Relaxed structures: BiSbSe2Te

Sheets with different numbers of (001) layers were taken from layered BiSbSe2Te, stacked as in the bulk. Indices refer to the conventional cell of the ordered crystal (P21/m). On the hexagonal axes of the simpler crystal in which Sb and Bi aren't told apart, (001) is of the type {0001}. Each sheet stands free in vacuum, and its atoms and in-plane lattice relaxed.

BiSbSe2Te (P21/m), relaxed in HSE06+D3 (VASP):
{"group": "P2_1/m", "cell": {"a": 7.233, "b": 4.15, "c": 10.316, "beta": 103.22}, "sites": [["Bi", "2e", 0.1394, 0.75, 0.1933], ["Sb", "2e", 0.3376, 0.75, 0.7747], ["Se", "2e", 0.0214, 0.25, 0.3557], ["Se", "2e", 0.4535, 0.25, 0.6398], ["Te", "2e", 0.2558, 0.25, 0.9968]]}

BiSbSe2Te (P21/m), relaxed in rVV10 (our DFT code):
{"group": "P2_1/m", "cell": {"a": 7.407, "b": 4.274, "c": 10.125, "beta": 103.87}, "sites": [["Bi", "2e", 0.1472, 0.75, 0.205], ["Sb", "2e", 0.336, 0.75, 0.7692], ["Se", "2e", 0.0306, 0.25, 0.3709], ["Se", "2e", 0.4511, 0.25, 0.6244], ["Te", "2e", 0.2553, 0.25, 0.9968]]}

BiSbSe2Te (P21/m), relaxed in LDA (VASP):
{"group": "P2_1/m", "cell": {"a": 7.186, "b": 4.147, "c": 9.742, "beta": 104.08}, "sites": [["Bi", "2e", 0.1509, 0.75, 0.2105], ["Sb", "2e", 0.3386, 0.75, 0.7732], ["Se", "2e", 0.033, 0.25, 0.3776], ["Se", "2e", 0.4492, 0.25, 0.6198], ["Te", "2e", 0.2574, 0.25, 0.9964]]}

A sheet of BiSbSe2Te (P21/m), 1 layer, relaxed in HSE06+D3 (VASP):
10
Lattice="4.1356 0 0 0 7.2162 0 0 0 20.3898" pbc="T T F"
Se 3.102 3.095 6.562
Se 1.034 6.531 6.598
Sb 1.034 4.251 7.911
Bi 3.102 0.552 8.249
Te 1.034 1.854 10.226
Te 3.102 5.362 10.164
Bi 1.034 6.664 12.141
Sb 3.102 2.965 12.478
Se 3.102 0.685 13.792
Se 1.034 4.121 13.828

A sheet of BiSbSe2Te (P21/m), 1 layer, relaxed in rVV10 (our DFT code):
10
Lattice="4.2344 0 0 0 7.3437 0 0 0 20.3898" pbc="T T F"
Se 3.176 3.13 6.483
Se 1.059 6.674 6.509
Sb 1.059 4.327 7.889
Bi 3.176 0.588 8.171
Te 1.059 1.887 10.224
Te 3.176 5.457 10.166
Bi 1.059 6.755 12.218
Sb 3.176 3.016 12.501
Se 3.176 0.67 13.881
Se 1.059 4.213 13.907

A sheet of BiSbSe2Te (P21/m), 1 layer, relaxed in r2SCAN+D3(BJ) (our DFT code):
10
Lattice="4.1528 0 0 0 7.2239 0 0 0 20.3898" pbc="T T F"
Se 3.115 3.095 6.548
Se 1.038 6.549 6.58
Sb 1.038 4.26 7.92
Bi 3.115 0.571 8.226
Te 1.038 1.854 10.227
Te 3.115 5.37 10.162
Bi 1.038 6.653 12.164
Sb 3.115 2.964 12.47
Se 3.115 0.674 13.81
Se 1.038 4.129 13.842

A sheet of BiSbSe2Te (P21/m), 1 layer, relaxed in LDA (VASP):
10
Lattice="4.1116 0 0 0 7.1281 0 0 0 20.3898" pbc="T T F"
Se 3.084 3.047 6.616
Se 1.028 6.46 6.605
Sb 1.028 4.186 8.051
Bi 3.084 0.58 8.179
Te 1.028 1.836 10.219
Te 3.084 5.292 10.171
Bi 1.028 6.548 12.211
Sb 3.084 2.942 12.339
Se 3.084 0.668 13.785
Se 1.028 4.081 13.773

A sheet of BiSbSe2Te (P21/m), 2 layers, relaxed in HSE06+D3 (VASP):
20
Lattice="4.1428 0 0 0 7.2243 0 0 0 30.2258" pbc="T T F"
Se 3.107 3.109 6.461
Se 1.036 6.548 6.492
Sb 1.036 4.266 7.808
Bi 3.107 0.561 8.136
Te 1.036 1.865 10.114
Te 3.107 5.377 10.051
Bi 1.036 6.684 12.024
Sb 3.107 2.979 12.354
Se 3.107 0.692 13.662
Se 1.036 4.134 13.713
Se 3.107 5.454 16.513
Se 1.036 1.671 16.564
Sb 1.036 6.609 17.872
Bi 3.107 2.904 18.202
Te 3.107 0.499 20.112
Te 1.036 4.211 20.175
Bi 1.036 1.802 22.09
Sb 3.107 5.322 22.417
Se 3.107 3.04 23.734
Se 1.036 6.479 23.765

A sheet of BiSbSe2Te (P21/m), 2 layers, relaxed in rVV10 (our DFT code):
20
Lattice="4.2525 0 0 0 7.3738 0 0 0 30.2258" pbc="T T F"
Se 3.189 3.139 6.474
Se 1.063 6.691 6.494
Sb 1.063 4.337 7.874
Bi 3.189 0.583 8.138
Te 3.189 5.476 10.135
Te 1.063 1.886 10.195
Bi 1.063 6.779 12.177
Sb 3.189 3.028 12.453
Se 3.189 0.664 13.831
Se 1.063 4.231 13.882
Se 3.189 5.555 16.344
Se 1.063 1.749 16.395
Sb 1.063 6.758 17.773
Bi 3.189 3.007 18.048
Te 3.189 0.526 20.031
Te 1.063 4.311 20.09
Bi 1.063 1.829 22.087
Sb 3.189 5.449 22.352
Se 3.189 3.095 23.731
Se 1.063 6.647 23.752

A sheet of BiSbSe2Te (P21/m), 2 layers, relaxed in r2SCAN+D3(BJ) (our DFT code):
20
Lattice="4.1621 0 0 0 7.2357 0 0 0 30.2258" pbc="T T F"
Se 3.122 3.105 6.499
Se 1.041 6.563 6.525
Sb 1.041 4.27 7.869
Bi 3.122 0.576 8.16
Te 3.122 5.384 10.098
Te 1.041 1.859 10.165
Bi 1.041 6.669 12.094
Sb 3.122 2.975 12.393
Se 3.122 0.675 13.726
Se 1.041 4.14 13.777
Se 3.122 5.463 16.448
Se 1.041 1.692 16.5
Sb 1.041 6.627 17.833
Bi 3.122 2.933 18.132
Te 3.122 0.508 20.061
Te 1.041 4.219 20.128
Bi 1.041 1.792 22.066
Sb 3.122 5.332 22.357
Se 3.122 3.04 23.701
Se 1.041 6.498 23.727

A sheet of BiSbSe2Te (P21/m), 2 layers, relaxed in LDA (VASP):
20
Lattice="4.1282 0 0 0 7.1543 0 0 0 30.2258" pbc="T T F"
Se 3.096 3.046 6.799
Se 1.032 6.473 6.787
Sb 1.032 4.188 8.22
Bi 3.096 0.57 8.349
Te 3.096 5.295 10.332
Te 1.032 1.836 10.389
Bi 1.032 6.559 12.355
Sb 3.096 2.943 12.51
Se 3.096 0.642 13.948
Se 1.032 4.098 13.973
Se 1.032 1.698 16.278
Se 3.096 5.396 16.253
Sb 1.032 6.551 17.715
Bi 3.096 2.936 17.871
Te 3.096 0.505 19.837
Te 1.032 4.199 19.894
Bi 1.032 1.771 21.877
Sb 3.096 5.307 22.006
Se 3.096 3.022 23.439
Se 1.032 6.449 23.427
